Trigonal Ba3GeS2O3 from first principles

This crystal was modelled from Ba3GeO5 (P-43m) by replacing 40% of the O by S in an ordered pattern.

How was it computed?
Structure relaxed by r2SCAN in our DFT code. Also run on that structure: the hybrid HSE06 (VASP). Relaxed separately: PBEsol (our DFT code).

Computing times, on virtual CPUs of a shared AMD EPYC server
Method | k-points | One run
r2SCAN (our DFT code) | 5×5×5 | 51 s on 1 CPU
PBEsol (our DFT code) | 5×5×5 | 31 s on 1 CPU
r2SCAN+D3(BJ) (our DFT code) | 5×5×5 | 71 s on 2 CPUs
mBEEF (VASP) | 5×5×5 | not given
HSE06 (VASP) | 3×3×3 | not given
One run is the wall time to compute the 9-atom cell from scratch, at fixed geometry with those k-points, plus any analysis of its bands, orbitals and charges, which differs between methods. Semilocal runs correct the energies, forces and stresses of HSE06 (VASP) for a coarse k-mesh, and a single run's time leaves them out.

A machine-learned potential finds that this structure, once disturbed, distorts and gains at least 73 meV per atom. The formation energy's elemental references include the S8 molecule. The HSE06 k-mesh is coarse, which can put its gap about 0.05 eV off.

Where are the atoms?
{"space_group": "R3m (No. 160, hexagonal axes)", "abc_angstrom": [8.327, 8.327, 10.914], "angles": [90, 90, 120], "sites": [["S", "3a", 0, 0, 0.5011], ["S", "3a", 0, 0, 0.1808], ["O", "9b", 0.5495, 0.099, 0.2598], ["Ge", "3a", 0, 0, 0.9765], ["Ba", "9b", 0.5089, 0.0177, 0.0208]]}

Ba has 3 O at 2.67 to 2.98 and 3 S at 3.00 to 3.16 Å; Ge has 3 O at 1.78 and 1 S at 2.23 Å.

What does the calculation predict?
Band gap (eV): r2SCAN gives 3.30, HSE06 gives 3.92, PBEsol gives 2.68
Formation energy (eV/atom): r2SCAN gives −2.291, PBEsol gives −2.114
Volume per atom (Å³): r2SCAN gives 24.28, PBEsol gives 23.46
Bulk modulus (GPa): PBEsol gives 47
Harmonic-mean electron mass (m_e): r2SCAN gives 0.458, HSE06 gives 0.437, PBEsol gives 0.419
Harmonic-mean hole mass (m_e): r2SCAN gives 0.82, HSE06 gives 0.78, PBEsol gives 0.69

In r2SCAN the gap is direct; the valence edge is mainly S p.

What is known of its stability?
At 0 K, r2SCAN finds it unstable, with imaginary vibration at the zone centre (down to 40i cm⁻¹).